ScGa4Al3N8 (Pm)

The starting structure is that of GaN (P6_3mc), with 3/8 of the Ga replaced by Al and 1/8 of the Ga replaced by Sc in one ordered arrangement.

Method
r2SCAN: meta-GGA DFT (VASP), gave the structure
PBE0: hybrid DFT (VASP), at the r2SCAN geometry
PBEsol: plane-wave DFT (VASP), relaxed for itself

Computing times, on virtual CPUs of a shared Intel Xeon server
Method | k-points | One run
r2SCAN (VASP) | 5×9×3 | 3.3 min on 4 CPUs
PBEsol (VASP) | 5×9×3 | 3.4 min on 2 CPUs
mBJ (VASP) | 5×9×3 | 9 min on 2 CPUs
PBE0 (VASP) | 3×5×2 | 7.4 min on 16 CPUs
One run is the wall time to compute the 16-atom cell from scratch, at fixed geometry with those k-points, plus any analysis of its bands, orbitals and charges, which differs between methods.

Structure
The crystal is monoclinic (Pm). Its primitive cell in extended XYZ format, in Å:
16
Lattice="5.5261 0 0.0008 0 3.1931 0 -0.0403 0 10.3439" pbc="T T T"
N 0.845 1.597 4.429
N 4.591 1.597 1.865
N 0.867 1.597 9.749
N 4.618 1.597 7.155
N 3.744 0 4.487
N 1.846 0 1.869
N 3.65 0 9.769
N 1.757 0 7.3
Al 0.879 1.597 7.853
Al 4.561 1.597 10.327
Al 1.796 0 10.306
Sc 1.815 0 5.184
Ga 0.903 1.597 2.49
Ga 4.603 1.597 5.159
Ga 3.694 0 2.526
Ga 3.657 0 7.807

Sc has 4 N at 2.01 to 2.12 Å; Al has 4 N at 1.88 to 1.93 Å; Ga has 4 N at 1.91 to 2.00 Å.

Properties
Property | r2SCAN | PBE0 | PBEsol
Band gap (eV) | 3.20 | 4.71 | 2.72
Formation energy (eV/atom) | −1.167 | n/a | −1.062
Volume per atom (Å³) | 11.41 | n/a | 11.37
Harmonic-mean electron mass (m_e) | 0.259 | n/a | 0.247
Harmonic-mean hole mass (m_e) | 0.76 | n/a | 0.74

In r2SCAN the gap is direct; the valence edge is mainly N p; the conduction edge is mainly N s and Ga s.

Stability
At 0 K, the machine-learned potential PET-OMat-S finds no imaginary vibration in a supercell of 32 atoms.